Relaxed structures: MgSc6Cu5

One point defect at a time was put into MgSc6Cu5: Sc vacancy (next to 6 Cu, 2 Mg and 6 Sc); Cu vacancy (site 3 of 3); Sc-on-Cu antisite (site 3 of 3). The perfect cell has 36 atoms. Its lattice was held, and the atoms relaxed.

MgSc6Cu5 (Cmmm), relaxed in r2SCAN+D3(BJ):
{"group": "Cmmm", "cell": {"a": 4.606, "b": 13.866, "c": 6.538}, "sites": [["Cu", "2c", 0, 0.5, 0.5], ["Cu", "4i", 0, 0.1534, 0], ["Cu", "4j", 0, 0.1663, 0.5], ["Mg", "2b", 0, 0.5, 0], ["Sc", "4k", 0, 0, 0.2663], ["Sc", "8n", 0, 0.3269, 0.2545]]}

A neutral Sc vacancy (next to 6 Cu, 2 Mg and 6 Sc) in MgSc6Cu5 (Cmmm), 36-atom cell, relaxed in r2SCAN:
35
Lattice="4.6409 0 -6.5936 -6.9614 -6.9875 0 -6.9614 6.9875 0" pbc="T T T"
Sc -4.678 -4.661 -5.04
Mg -9.472 0 -4.951
Sc 0.059 0 -5.006
Sc -4.678 4.661 -5.04
Sc -7.02 -2.432 -4.928
Sc -2.39 -2.383 -4.927
Sc -4.697 0 -4.877
Sc -7.02 2.432 -4.928
Sc -2.39 2.383 -4.927
Cu -2.296 0 -3.489
Cu -4.712 -2.353 -3.355
Cu -4.712 2.353 -3.355
Cu -2.412 -4.615 -3.341
Cu -0.011 -2.207 -3.348
Cu -6.95 0 -3.282
Cu -0.011 2.207 -3.348
Cu -2.412 4.615 -3.341
Cu 2.08 0 -3.155
Sc -9.372 0 -1.873
Sc -4.693 -4.577 -1.759
Sc -4.693 4.577 -1.759
Sc -7.045 -2.446 -1.74
Sc -2.398 -2.365 -1.696
Sc -4.558 0 -1.735
Sc -0.248 0 -1.671
Sc -7.045 2.446 -1.74
Sc -2.398 2.365 -1.696
Cu -6.897 -4.632 -0.061
Cu -4.841 -2.315 -0.063
Mg -7.015 0 -0.086
Cu -4.841 2.315 -0.063
Cu -6.897 4.632 -0.061
Cu -9.34 -2.175 -0.046
Mg -11.732 0 -0.039
Cu -9.34 2.175 -0.046

A neutral Sc vacancy (next to 6 Cu, 2 Mg and 6 Sc) in MgSc6Cu5 (Cmmm), 36-atom cell, relaxed in PBEsol:
35
Lattice="4.5947 0 -6.5405 -6.892 -6.9249 0 -6.892 6.9249 0" pbc="T T T"
Sc -4.634 -4.612 -4.997
Sc 0.069 0 -4.974
Sc -4.634 4.612 -4.997
Sc -6.953 -2.404 -4.885
Sc -2.365 -2.358 -4.891
Mg -9.401 0 -4.912
Sc -6.953 2.404 -4.885
Sc -2.365 2.358 -4.891
Sc -4.649 0 -4.843
Cu -2.265 0 -3.466
Cu -2.39 -4.563 -3.306
Cu -4.66 -2.329 -3.326
Cu -0.016 -2.182 -3.321
Cu -6.871 0 -3.254
Cu -0.016 2.182 -3.321
Cu -4.66 2.329 -3.326
Cu -2.39 4.563 -3.306
Cu 2.052 0 -3.131
Sc -9.277 0 -1.86
Sc -4.648 -4.54 -1.742
Sc -6.972 -2.419 -1.731
Sc -2.371 -2.344 -1.677
Sc -4.505 0 -1.723
Sc -0.25 0 -1.651
Sc -2.371 2.344 -1.677
Sc -6.972 2.419 -1.731
Sc -4.648 4.54 -1.742
Cu -6.837 -4.586 -0.062
Cu -4.787 -2.298 -0.062
Mg -6.94 0 -0.09
Cu -4.787 2.298 -0.062
Cu -6.837 4.586 -0.062
Cu -9.247 -2.163 -0.05
Mg -11.614 0 -0.036
Cu -9.247 2.163 -0.05

A neutral Sc vacancy (next to 6 Cu, 2 Mg and 6 Sc) in MgSc6Cu5 (Cmmm), 36-atom cell, relaxed in r2SCAN+D3(BJ):
35
Lattice="4.6061 0 -6.5383 -6.9092 -6.9328 0 -6.9092 6.9328 0" pbc="T T T"
Sc -4.642 -4.635 -5.006
Sc 0.069 0 -4.975
Sc -4.642 4.635 -5.006
Sc -6.965 -2.412 -4.886
Sc -2.373 -2.364 -4.885
Mg -9.404 0 -4.906
Sc -6.965 2.412 -4.886
Sc -2.373 2.364 -4.885
Sc -4.661 0 -4.838
Cu -2.271 0 -3.465
Cu -2.393 -4.591 -3.32
Cu -4.679 -2.336 -3.329
Cu -0.01 -2.182 -3.32
Cu -6.907 0 -3.26
Cu -0.01 2.182 -3.32
Cu -4.679 2.336 -3.329
Cu -2.393 4.591 -3.32
Cu 2.066 0 -3.13
Sc -9.303 0 -1.849
Sc -4.656 -4.544 -1.744
Sc -6.995 -2.427 -1.727
Sc -2.381 -2.342 -1.678
Sc -4.516 0 -1.72
Sc -2.381 2.342 -1.678
Sc -6.995 2.427 -1.727
Sc -4.656 4.544 -1.744
Sc -0.258 0 -1.641
Cu -6.846 -4.6 -0.054
Cu -4.805 -2.298 -0.064
Mg -6.957 0 -0.085
Cu -4.805 2.298 -0.064
Cu -6.846 4.6 -0.054
Cu -9.27 -2.164 -0.041
Mg -11.65 0 -0.033
Cu -9.27 2.164 -0.041

A neutral Cu vacancy (site 3 of 3) in MgSc6Cu5 (Cmmm), 36-atom cell, relaxed in r2SCAN:
35
Lattice="4.6409 0 -6.5936 -6.9614 -6.9875 0 -6.9614 6.9875 0" pbc="T T T"
Cu -0.005 -2.108 -6.575
Mg -6.975 -0.016 -6.586
Cu -2.344 -4.83 -6.494
Sc -4.665 -4.566 -4.898
Sc -6.968 -2.448 -4.879
Sc -2.303 -2.424 -4.934
Sc -6.95 2.416 -4.906
Sc -2.317 2.423 -4.917
Sc -4.653 4.556 -4.918
Sc -9.284 -0.012 -4.827
Sc -4.64 0.01 -4.844
Sc -0.001 0.079 -4.818
Cu -2.345 -4.651 -3.356
Cu -4.549 -2.281 -3.316
Cu 0 -2.257 -3.297
Cu -2.358 -0.124 -3.302
Cu -6.961 -0.033 -3.297
Cu -2.412 4.706 -3.278
Cu -4.603 6.864 -3.291
Cu -4.617 2.337 -3.237
Sc -4.639 -0.012 -1.767
Sc 0.001 0.079 -1.776
Sc -4.644 -4.564 -1.676
Sc -6.955 -2.448 -1.714
Sc -2.308 -2.431 -1.675
Sc -9.283 0.01 -1.749
Sc -6.973 2.416 -1.688
Sc -2.296 2.422 -1.696
Sc -4.658 4.563 -1.66
Cu -4.617 2.158 -0.1
Cu -9.282 -2.165 0
Mg -6.948 -0.016 -0.007
Mg -2.32 0.001 0
Cu -9.282 2.13 0
Cu -6.957 4.88 -0.018

A neutral Cu vacancy (site 3 of 3) in MgSc6Cu5 (Cmmm), 36-atom cell, relaxed in PBEsol:
35
Lattice="4.5947 0 -6.5405 -6.892 -6.9249 0 -6.892 6.9249 0" pbc="T T T"
Cu -0.005 -2.097 -6.527
Mg -6.906 -0.016 -6.533
Cu -2.323 -4.78 -6.449
Sc -4.623 -4.527 -4.856
Sc -2.281 -2.404 -4.895
Sc -6.88 2.393 -4.865
Sc -2.291 2.401 -4.88
Sc -4.608 4.517 -4.882
Sc -6.898 -2.427 -4.84
Sc -9.191 -0.009 -4.79
Sc -4.594 0.01 -4.806
Sc -0.001 0.08 -4.777
Cu -2.324 -4.611 -3.318
Cu -4.51 -2.261 -3.285
Cu 0 -2.235 -3.27
Cu -2.333 -0.118 -3.275
Cu -6.892 -0.037 -3.27
Cu -2.382 4.664 -3.256
Cu -4.559 6.807 -3.265
Cu -4.568 2.314 -3.223
Sc -4.593 -0.009 -1.751
Sc 0.001 0.08 -1.764
Sc -4.601 -4.524 -1.66
Sc -6.886 -2.427 -1.7
Sc -2.284 -2.408 -1.659
Sc -9.19 0.01 -1.734
Sc -6.904 2.393 -1.675
Sc -2.269 2.398 -1.685
Sc -4.611 4.521 -1.646
Cu -4.569 2.145 -0.091
Cu -9.189 -2.155 0
Mg -6.878 -0.016 -0.007
Mg -2.297 0.003 0
Cu -9.189 2.12 0
Cu -6.887 4.828 -0.014

A neutral Cu vacancy (site 3 of 3) in MgSc6Cu5 (Cmmm), 36-atom cell, relaxed in r2SCAN+D3(BJ):
35
Lattice="4.6061 0 -6.5383 -6.9092 -6.9328 0 -6.9092 6.9328 0" pbc="T T T"
Cu -0.003 -2.093 -6.517
Mg -6.923 -0.02 -6.531
Cu -2.33 -4.788 -6.436
Sc -4.641 -4.533 -4.852
Sc -2.286 -2.407 -4.896
Sc -6.896 2.397 -4.866
Sc -2.292 2.404 -4.878
Sc -4.618 4.518 -4.881
Sc -6.917 -2.436 -4.835
Sc -9.213 -0.013 -4.79
Sc -4.606 0.012 -4.807
Sc -0.001 0.089 -4.775
Cu -2.329 -4.619 -3.329
Cu -4.514 -2.26 -3.289
Cu 0 -2.233 -3.269
Cu -2.342 -0.121 -3.275
Cu -6.909 -0.032 -3.269
Cu -4.567 6.812 -3.264
Cu -4.58 2.314 -3.21
Cu -2.395 4.673 -3.249
Sc 0.001 0.089 -1.764
Sc -4.617 -4.529 -1.661
Sc -6.902 -2.436 -1.703
Sc -2.292 -2.414 -1.658
Sc -9.212 0.012 -1.731
Sc -4.605 -0.013 -1.748
Sc -6.922 2.397 -1.672
Sc -2.268 2.4 -1.686
Sc -4.623 4.525 -1.642
Cu -4.579 2.145 -0.102
Cu -9.212 -2.153 0
Mg -6.895 -0.02 -0.007
Mg -2.303 0.001 0
Cu -9.212 2.119 0
Cu -6.906 4.84 -0.021

A neutral Sc-on-Cu antisite (site 3 of 3) in MgSc6Cu5 (Cmmm), 36-atom cell, relaxed in r2SCAN:
36
Lattice="4.6409 0 -6.5936 -6.9614 -6.9875 0 -6.9614 6.9875 0" pbc="T T T"
Mg -2.282 0.054 -6.551
Cu -2.322 4.82 -6.522
Cu -0.001 2.09 -6.363
Sc -4.442 -4.5 -4.975
Sc -6.943 -2.367 -5.018
Sc -7.026 2.424 -4.963
Sc 0.042 -0.219 -4.878
Sc -2.457 2.457 -4.945
Sc -4.637 4.577 -4.939
Sc -2.344 -2.336 -4.816
Sc -9.309 -0.021 -4.788
Sc -4.657 -0.015 -4.845
Cu -4.77 2.317 -3.369
Cu -4.738 -6.785 -3.274
Cu -9.105 -2.422 -3.324
Cu -4.818 -2.422 -3.27
Cu -6.961 0.081 -3.297
Cu -2.223 0.202 -3.32
Sc 0 2.183 -3.297
Cu -6.961 4.499 -3.297
Cu -9.153 2.317 -3.224
Sc -4.614 -0.021 -1.806
Sc -4.617 4.652 -1.778
Sc -2.325 -2.411 -1.655
Sc -0.042 -0.219 -1.716
Sc -9.265 -0.015 -1.748
Sc -4.504 -4.53 -1.649
Sc -6.98 -2.367 -1.575
Sc -6.896 2.424 -1.63
Sc -2.519 2.487 -1.618
Cu -6.96 -4.898 -0.23
Cu -4.64 -2.168 -0.071
Cu -9.282 -2.11 0
Mg -11.641 0.054 -0.042
Mg -2.32 0.07 0
Cu -9.282 2.12 0

A neutral Sc-on-Cu antisite (site 3 of 3) in MgSc6Cu5 (Cmmm), 36-atom cell, relaxed in PBEsol:
36
Lattice="4.5947 0 -6.5405 -6.892 -6.9249 0 -6.892 6.9249 0" pbc="T T T"
Mg -2.273 0.043 -6.501
Cu -2.303 4.774 -6.467
Cu -0.004 2.078 -6.321
Sc -6.875 -2.344 -4.954
Sc -4.421 -4.461 -4.932
Sc -6.944 2.396 -4.927
Sc -2.424 2.435 -4.906
Sc -4.593 4.543 -4.893
Sc -2.314 -2.336 -4.804
Sc 0.031 -0.212 -4.833
Sc -9.207 -0.006 -4.765
Sc -4.607 -0.014 -4.797
Cu -4.669 -6.744 -3.255
Cu -9.05 -2.376 -3.299
Cu -6.892 0.08 -3.27
Cu -2.223 0.181 -3.286
Sc 0 2.155 -3.27
Cu -4.718 2.303 -3.333
Cu -6.892 4.454 -3.27
Cu -4.734 -2.376 -3.241
Cu -9.067 2.303 -3.207
Sc -4.577 -0.006 -1.775
Sc -0.031 -0.212 -1.708
Sc -9.177 -0.014 -1.744
Sc -4.578 4.589 -1.736
Sc -4.468 -4.49 -1.635
Sc -2.299 -2.382 -1.648
Sc -6.909 -2.344 -1.586
Sc -6.84 2.396 -1.613
Sc -2.471 2.464 -1.608
Cu -6.888 -4.847 -0.219
Cu -4.589 -2.151 -0.073
Cu -9.189 -2.091 0
Mg -11.511 0.043 -0.039
Mg -2.297 0.063 0
Cu -9.189 2.105 0

A neutral Sc-on-Cu antisite (site 3 of 3) in MgSc6Cu5 (Cmmm), 36-atom cell, relaxed in r2SCAN+D3(BJ):
36
Lattice="4.6061 0 -6.5383 -6.9092 -6.9328 0 -6.9092 6.9328 0" pbc="T T T"
Mg -2.267 0.053 -6.498
Cu -2.302 4.777 -6.469
Cu -0.004 2.079 -6.318
Sc -6.891 -2.348 -4.975
Sc -4.408 -4.464 -4.936
Sc -6.973 2.405 -4.926
Sc -2.439 2.437 -4.904
Sc -4.601 4.545 -4.896
Sc -2.327 -2.322 -4.782
Sc 0.04 -0.213 -4.842
Sc -9.239 -0.019 -4.752
Sc -4.621 -0.018 -4.804
Cu -4.699 -6.739 -3.25
Cu -9.041 -2.396 -3.296
Cu -6.909 0.074 -3.269
Cu -2.211 0.194 -3.288
Sc 0 2.161 -3.269
Cu -4.733 2.297 -3.34
Cu -6.909 4.47 -3.269
Cu -4.778 -2.396 -3.242
Cu -9.085 2.297 -3.198
Sc -4.58 -0.019 -1.787
Sc -4.583 4.611 -1.756
Sc -0.04 -0.213 -1.696
Sc -9.197 -0.018 -1.734
Sc -4.47 -4.496 -1.635
Sc -2.309 -2.387 -1.643
Sc -6.928 -2.348 -1.563
Sc -6.846 2.405 -1.612
Sc -2.501 2.469 -1.602
Cu -6.905 -4.854 -0.22
Cu -4.607 -2.156 -0.069
Cu -9.212 -2.097 0
Mg -11.552 0.053 -0.041
Mg -2.303 0.071 0
Cu -9.212 2.106 0
